Relaxed structures: HfNbCS

In HfNbCS, every Nb atom was replaced by V, Ta or W. Each began in the structure of HfNbCS, and the atoms and the lattice relaxed within its symmetry.

HfNbCS (P-6m2), relaxed in vdW-DF2 (VASP):
{"group": "P-6m2", "cell": {"a": 3.442, "c": 11.978}, "sites": [["C", "2i", "2/3", "1/3", 0.2473], ["Hf", "2g", 0, 0, 0.3426], ["Nb", "2h", "1/3", "2/3", 0.1508], ["S", "1a", 0, 0, 0], ["S", "1d", "1/3", "2/3", 0.5]]}

HfVCS (P-6m2), relaxed in PBEsol (our DFT code):
{"group": "P-6m2", "cell": {"a": 3.234, "c": 11.196}, "sites": [["C", "2i", "2/3", "1/3", 0.2283], ["Hf", "2g", 0, 0, 0.3369], ["S", "1a", 0, 0, 0], ["S", "1d", "1/3", "2/3", 0.5], ["V", "2h", "1/3", "2/3", 0.1409]]}

HfVCS (P-6m2), relaxed in vdW-DF2 (VASP):
{"group": "P-6m2", "cell": {"a": 3.366, "c": 11.511}, "sites": [["C", "2i", "2/3", "1/3", 0.2324], ["Hf", "2g", 0, 0, 0.3347], ["S", "1a", 0, 0, 0], ["S", "1d", "1/3", "2/3", 0.5], ["V", "2h", "1/3", "2/3", 0.1445]]}

HfVCS (P-6m2), relaxed in r2SCAN+SOC (our DFT code):
{"group": "P-6m2", "cell": {"a": 3.274, "c": 11.242}, "sites": [["C", "2i", "2/3", "1/3", 0.2305], ["Hf", "2g", 0, 0, 0.3358], ["S", "1a", 0, 0, 0], ["S", "1d", "1/3", "2/3", 0.5], ["V", "2h", "1/3", "2/3", 0.1423]]}

HfTaCS (P-6m2), relaxed in PBEsol (our DFT code):
{"group": "P-6m2", "cell": {"a": 3.31, "c": 11.645}, "sites": [["C", "2i", "2/3", "1/3", 0.243], ["Hf", "2g", 0, 0, 0.3447], ["S", "1a", 0, 0, 0], ["S", "1d", "1/3", "2/3", 0.5], ["Ta", "2h", "1/3", "2/3", 0.1481]]}

HfTaCS (P-6m2), relaxed in vdW-DF2 (VASP):
{"group": "P-6m2", "cell": {"a": 3.44, "c": 11.95}, "sites": [["C", "2i", "2/3", "1/3", 0.2441], ["Hf", "2g", 0, 0, 0.3425], ["S", "1a", 0, 0, 0], ["S", "1d", "1/3", "2/3", 0.5], ["Ta", "2h", "1/3", "2/3", 0.1529]]}

HfTaCS (P-6m2), relaxed in r2SCAN+SOC (our DFT code):
{"group": "P-6m2", "cell": {"a": 3.344, "c": 11.685}, "sites": [["C", "2i", "2/3", "1/3", 0.2433], ["Hf", "2g", 0, 0, 0.3435], ["S", "1a", 0, 0, 0], ["S", "1d", "1/3", "2/3", 0.5], ["Ta", "2h", "1/3", "2/3", 0.1495]]}

HfWCS (P-6m2), relaxed in PBEsol (our DFT code):
{"group": "P-6m2", "cell": {"a": 3.283, "c": 11.582}, "sites": [["C", "2i", "2/3", "1/3", 0.2388], ["Hf", "2g", 0, 0, 0.3439], ["S", "1a", 0, 0, 0], ["S", "1d", "1/3", "2/3", 0.5], ["W", "2h", "1/3", "2/3", 0.1537]]}

HfWCS (P-6m2), relaxed in vdW-DF2 (VASP):
{"group": "P-6m2", "cell": {"a": 3.438, "c": 11.81}, "sites": [["C", "2i", "2/3", "1/3", 0.2401], ["Hf", "2g", 0, 0, 0.3402], ["S", "1a", 0, 0, 0], ["S", "1d", "1/3", "2/3", 0.5], ["W", "2h", "1/3", "2/3", 0.1587]]}

HfWCS (P-6m2), relaxed in r2SCAN+SOC (our DFT code):
{"group": "P-6m2", "cell": {"a": 3.33, "c": 11.564}, "sites": [["C", "2i", "2/3", "1/3", 0.2388], ["Hf", "2g", 0, 0, 0.3417], ["S", "1a", 0, 0, 0], ["S", "1d", "1/3", "2/3", 0.5], ["W", "2h", "1/3", "2/3", 0.1553]]}

HfVCS (P-6m2), held on the lattice of HfNbCS, relaxed in r2SCAN (our DFT code):
{"group": "P-6m2", "cell": {"a": 3.355, "c": 11.717}, "sites": [["C", "2i", "2/3", "1/3", 0.2326], ["Hf", "2g", 0, 0, 0.3338], ["S", "1a", 0, 0, 0], ["S", "1d", "1/3", "2/3", 0.5], ["V", "2h", "1/3", "2/3", 0.146]]}

HfVCS (P-6m2), held on the lattice of HfNbCS, relaxed in PBEsol (our DFT code):
{"group": "P-6m2", "cell": {"a": 3.315, "c": 11.661}, "sites": [["C", "2i", "2/3", "1/3", 0.2303], ["Hf", "2g", 0, 0, 0.3351], ["S", "1a", 0, 0, 0], ["S", "1d", "1/3", "2/3", 0.5], ["V", "2h", "1/3", "2/3", 0.1446]]}

HfVCS (P-6m2), held on the lattice of HfNbCS, relaxed in vdW-DF2 (VASP):
{"group": "P-6m2", "cell": {"a": 3.442, "c": 11.978}, "sites": [["C", "2i", "2/3", "1/3", 0.2351], ["Hf", "2g", 0, 0, 0.3331], ["S", "1a", 0, 0, 0], ["S", "1d", "1/3", "2/3", 0.5], ["V", "2h", "1/3", "2/3", 0.1483]]}

HfVCS (P-6m2), held on the lattice of HfNbCS, relaxed in r2SCAN+SOC (our DFT code):
{"group": "P-6m2", "cell": {"a": 3.353, "c": 11.715}, "sites": [["C", "2i", "2/3", "1/3", 0.2327], ["Hf", "2g", 0, 0, 0.3339], ["S", "1a", 0, 0, 0], ["S", "1d", "1/3", "2/3", 0.5], ["V", "2h", "1/3", "2/3", 0.146]]}
